Relaxed structures: In

Films of In with (001) faces were cut to different thicknesses. Each has the bulk's composition, and bare surfaces. The in-plane lattice was held at the bulk's, and all atoms relaxed.

In (Im-3m), relaxed in PBE (GPAW):
{"group": "Im-3m", "cell": {"a": 3.795}, "sites": [["In", "2a", 0, 0, 0]]}

The (001) surface of In (Im-3m), 5.7 Å film, relaxed in PBE (GPAW):
3
Lattice="3.7949 0 0 0 3.7949 0 0 0 16.8153" pbc="T T F"
In 1.897 1.897 6.538
In 0 0 8.408
In 1.897 1.897 10.278

The (001) surface of In (Im-3m), 7.6 Å film, relaxed in PBE (GPAW):
4
Lattice="3.7949 0 0 0 3.7949 0 0 0 18.723" pbc="T T F"
In 1.897 1.897 6.577
In 0 0 8.472
In 1.897 1.897 10.251
In 0 0 12.146

The (001) surface of In (Im-3m), 9.5 Å film, relaxed in PBE (GPAW):
5
Lattice="3.7949 0 0 0 3.7949 0 0 0 20.6307" pbc="T T F"
In 1.897 1.897 6.724
In 0 0 8.559
In 1.897 1.897 10.315
In 0 0 12.072
In 1.897 1.897 13.907

The (001) surface of In (Im-3m), 11.4 Å film, relaxed in PBE (GPAW):
6
Lattice="3.7949 0 0 0 3.7949 0 0 0 22.5383" pbc="T T F"
In 1.897 1.897 6.626
In 0 0 8.47
In 1.897 1.897 10.343
In 0 0 12.196
In 1.897 1.897 14.068
In 0 0 15.913
